Trigonal Li2Lu2Pd2PbSi from first principles

Li2Lu2Pd2PbSi was modelled from LiLuPdGe (F-43m) by making a 1 + 1 superlattice of Ge and Si (111) planes, then replacing Ge by Pb.

Structure relaxed by r2SCAN in our DFT code. Relaxed separately: the hybrid HSE06 (our DFT code) and PBEsol (our DFT code).

Computing times, on virtual CPUs of a shared AMD EPYC server
Method | k-points | One run
r2SCAN (our DFT code) | 6×6×6 | 69 s on 1 CPU
r2SCAN (GPAW) | 6×6×6 | not given
PBEsol (our DFT code) | 6×6×6 | 39 s on 1 CPU
r2SCAN (GPAW, second run) | 6×6×6 | not given
mTASK (VASP) | 6×6×6 | not given
SCAN0 (VASP) | 4×4×4 | not given
HSE06 (our DFT code) | 4×4×4 | 61 s on 2 CPUs
One run is the wall time to compute the 8-atom cell from scratch, at fixed geometry with those k-points, plus any analysis of its bands, orbitals and charges, which differs between methods. Semilocal runs correct the energies, forces and stresses of HSE06 (our DFT code) for a coarse k-mesh, and a single run's time leaves them out.

Spin-orbit coupling is left out of the properties listed below, though the crystal holds Pb. The HSE06 k-mesh is coarse, which can put its gap about 0.05 eV off.

The crystal is trigonal (R3m). Its primitive cell in JSON:
{"lattice_angstrom": [[4.6108, 0.0, 0.0], [-2.3054, 3.993, 0.0], [-2.3054, 1.331, 7.5586]], "species": ["Li", "Li", "Si", "Pb", "Pd", "Pd", "Lu", "Lu"], "fractional": [[0.0012, 0.9988, 0.0036], [0.4966, 0.5034, 0.4897], [0.3744, 0.6256, 0.1231], [0.8746, 0.1254, 0.6237], [0.7457, 0.2543, 0.2371], [0.2582, 0.7418, 0.7747], [0.1221, 0.8779, 0.3664], [0.6273, 0.3727, 0.8818]]}

At 0 K, PBEsol finds no imaginary vibration at the zone centre.

Property | Method and value
Band gap (eV) | r2SCAN gives 0.38, HSE06 gives 0.45, PBEsol gives 0.37
Formation energy (eV/atom) | r2SCAN gives −0.687, HSE06 gives −0.765, PBEsol gives −0.664
Volume per atom (Å³) | r2SCAN gives 17.40, HSE06 gives 17.50, PBEsol gives 17.02
Bulk modulus (GPa) | r2SCAN gives 94, PBEsol gives 97
Harmonic-mean electron mass (m_e) | r2SCAN gives 0.364, HSE06 gives 0.313, PBEsol gives 0.381

In r2SCAN the gap is indirect; the conduction edge is mainly Lu d and Pd d. SCAN0 typically makes a semiconductor's gap 0.7 eV too wide. The hybrid SCAN0 in the program VASP disagrees on the band gap, giving 1.21 eV.